Computed properties of ReMoO5 (Cc)

The starting structure is that of Nb2O5 (C2/c), with Nb replaced by equal parts of Re and Mo in one ordered arrangement.

The geometry is from PBE (VASP, 520 eV cutoff) under symmetry constraints. Values from the machine-learned potential MACE-MPA-0 follow a separate relaxation.

Computing times, on virtual CPUs of a shared server
Method | k-points | One run
PBE (VASP) | 7×7×6 | 3.2 min on 8 CPUs
MACE-MPA-0 | n/a | under 1 s on 1 CPU
One run is the wall time to compute the 14-atom cell from scratch, at fixed geometry with those k-points, plus any analysis of its bands, orbitals and charges, which differs between methods.

The density of states is a broadened average over interpolated bands, and can be 20% or more from the value at the Fermi level itself. The k-mesh alone can make changes of about 3% in the density of states, so its trend here is hardly resolved.

The crystal is monoclinic, Cc (No. 9), with a = 12.763 Å, b = 4.867 Å, c = 5.458 Å, β = 101.4°. Its sites are O 4a (0.2956, 0.568, 0.364), 4a (0.2018, 0.064, 0.131), 4a (0.4996, 0.364, 0.249), 4a (0.3862, 0.046, 0.500), 4a (0.1137, 0.542, 0.001); Mo 4a (0.3588, 0.250, 0.209); Re 4a (0.1443, 0.745, 0.295).

At 0 K, MACE-MPA-0 finds no imaginary vibration at the zone centre.

Property | Method and value
Formation energy (eV/atom) | PBE gives −1.707
Volume per atom (Å³) | PBE gives 11.87, MACE-MPA-0 gives 12.17
Bulk modulus (GPa) | MACE-MPA-0 gives 120
Density of states within 0.4 eV of E_F (states/eV per atom) | PBE gives 0.37

It has no band gap in PBE, and the states at the Fermi level are mainly Re d, Mo d and O p.